Relaxed structures: WRu3

In WRu3, every W atom was replaced by Mo or Ta. Each began in the structure of WRu3, and the atoms and the lattice relaxed within its symmetry.

WRu3 (I4/mmm), relaxed in optB86b-vdW (VASP):
{"group": "I4/mmm", "cell": {"a": 3.834, "c": 7.712}, "sites": [["Ru", "2b", 0, 0, 0.5], ["Ru", "4d", 0, 0.5, 0.25], ["W", "2a", 0, 0, 0]]}

WRu3 (I4/mmm), relaxed in SCAN+rVV10 (VASP):
{"group": "I4/mmm", "cell": {"a": 3.81, "c": 7.667}, "sites": [["Ru", "2b", 0, 0, 0.5], ["Ru", "4d", 0, 0.5, 0.25], ["W", "2a", 0, 0, 0]]}

WRu3 (I4/mmm), relaxed in HSE06 (our DFT code):
{"group": "I4/mmm", "cell": {"a": 3.811, "c": 7.644}, "sites": [["Ru", "2b", 0, 0, 0.5], ["Ru", "4d", 0, 0.5, 0.25], ["W", "2a", 0, 0, 0]]}

MoRu3 (I4/mmm), relaxed in r2SCAN (our DFT code):
{"group": "I4/mmm", "cell": {"a": 3.817, "c": 7.707}, "sites": [["Mo", "2a", 0, 0, 0], ["Ru", "2b", 0, 0, 0.5], ["Ru", "4d", 0, 0.5, 0.25]]}

MoRu3 (I4/mmm), relaxed in PBEsol (our DFT code):
{"group": "I4/mmm", "cell": {"a": 3.799, "c": 7.671}, "sites": [["Mo", "2a", 0, 0, 0], ["Ru", "2b", 0, 0, 0.5], ["Ru", "4d", 0, 0.5, 0.25]]}

MoRu3 (I4/mmm), relaxed in optB86b-vdW (VASP):
{"group": "I4/mmm", "cell": {"a": 3.821, "c": 7.712}, "sites": [["Mo", "2a", 0, 0, 0], ["Ru", "2b", 0, 0, 0.5], ["Ru", "4d", 0, 0.5, 0.25]]}

MoRu3 (I4/mmm), relaxed in SCAN+rVV10 (VASP):
{"group": "I4/mmm", "cell": {"a": 3.801, "c": 7.681}, "sites": [["Mo", "2a", 0, 0, 0], ["Ru", "2b", 0, 0, 0.5], ["Ru", "4d", 0, 0.5, 0.25]]}

MoRu3 (I4/mmm), relaxed in r2SCAN+SOC (our DFT code):
{"group": "I4/mmm", "cell": {"a": 3.817, "c": 7.71}, "sites": [["Mo", "2a", 0, 0, 0], ["Ru", "2b", 0, 0, 0.5], ["Ru", "4d", 0, 0.5, 0.25]]}

MoRu3 (I4/mmm), relaxed in HSE06 (our DFT code):
{"group": "I4/mmm", "cell": {"a": 3.794, "c": 7.647}, "sites": [["Mo", "2a", 0, 0, 0], ["Ru", "2b", 0, 0, 0.5], ["Ru", "4d", 0, 0.5, 0.25]]}

TaRu3 (I4/mmm), relaxed in optB86b-vdW (VASP):
{"group": "I4/mmm", "cell": {"a": 3.867, "c": 7.811}, "sites": [["Ru", "2b", 0, 0, 0.5], ["Ru", "4d", 0, 0.5, 0.25], ["Ta", "2a", 0, 0, 0]]}

TaRu3 (I4/mmm), relaxed in SCAN+rVV10 (VASP):
{"group": "I4/mmm", "cell": {"a": 3.842, "c": 7.762}, "sites": [["Ru", "2b", 0, 0, 0.5], ["Ru", "4d", 0, 0.5, 0.25], ["Ta", "2a", 0, 0, 0]]}

TaRu3 (I4/mmm), relaxed in r2SCAN+SOC (our DFT code):
{"group": "I4/mmm", "cell": {"a": 3.861, "c": 7.81}, "sites": [["Ru", "2b", 0, 0, 0.5], ["Ru", "4d", 0, 0.5, 0.25], ["Ta", "2a", 0, 0, 0]]}

TaRu3 (I4/mmm), relaxed in HSE06 (our DFT code):
{"group": "I4/mmm", "cell": {"a": 3.849, "c": 7.747}, "sites": [["Ru", "2b", 0, 0, 0.5], ["Ru", "4d", 0, 0.5, 0.25], ["Ta", "2a", 0, 0, 0]]}

TaRu3 (I4/mmm), held on the lattice of WRu3, relaxed in r2SCAN (our DFT code):
{"group": "I4/mmm", "cell": {"a": 3.828, "c": 7.7}, "sites": [["Ru", "2b", 0, 0, 0.5], ["Ru", "4d", 0, 0.5, 0.25], ["Ta", "2a", 0, 0, 0]]}

TaRu3 (I4/mmm), held on the lattice of WRu3, relaxed in PBEsol (our DFT code):
{"group": "I4/mmm", "cell": {"a": 3.812, "c": 7.67}, "sites": [["Ru", "2b", 0, 0, 0.5], ["Ru", "4d", 0, 0.5, 0.25], ["Ta", "2a", 0, 0, 0]]}

TaRu3 (I4/mmm), held on the lattice of WRu3, relaxed in optB86b-vdW (VASP):
{"group": "I4/mmm", "cell": {"a": 3.834, "c": 7.712}, "sites": [["Ru", "2b", 0, 0, 0.5], ["Ru", "4d", 0, 0.5, 0.25], ["Ta", "2a", 0, 0, 0]]}

TaRu3 (I4/mmm), held on the lattice of WRu3, relaxed in SCAN+rVV10 (VASP):
{"group": "I4/mmm", "cell": {"a": 3.809, "c": 7.669}, "sites": [["Ru", "2b", 0, 0, 0.5], ["Ru", "4d", 0, 0.5, 0.25], ["Ta", "2a", 0, 0, 0]]}

TaRu3 (I4/mmm), held on the lattice of WRu3, relaxed in r2SCAN+SOC (our DFT code):
{"group": "I4/mmm", "cell": {"a": 3.828, "c": 7.705}, "sites": [["Ru", "2b", 0, 0, 0.5], ["Ru", "4d", 0, 0.5, 0.25], ["Ta", "2a", 0, 0, 0]]}

TaRu3 (I4/mmm), held on the lattice of WRu3, relaxed in HSE06 (our DFT code):
{"group": "I4/mmm", "cell": {"a": 3.809, "c": 7.648}, "sites": [["Ru", "2b", 0, 0, 0.5], ["Ru", "4d", 0, 0.5, 0.25], ["Ta", "2a", 0, 0, 0]]}
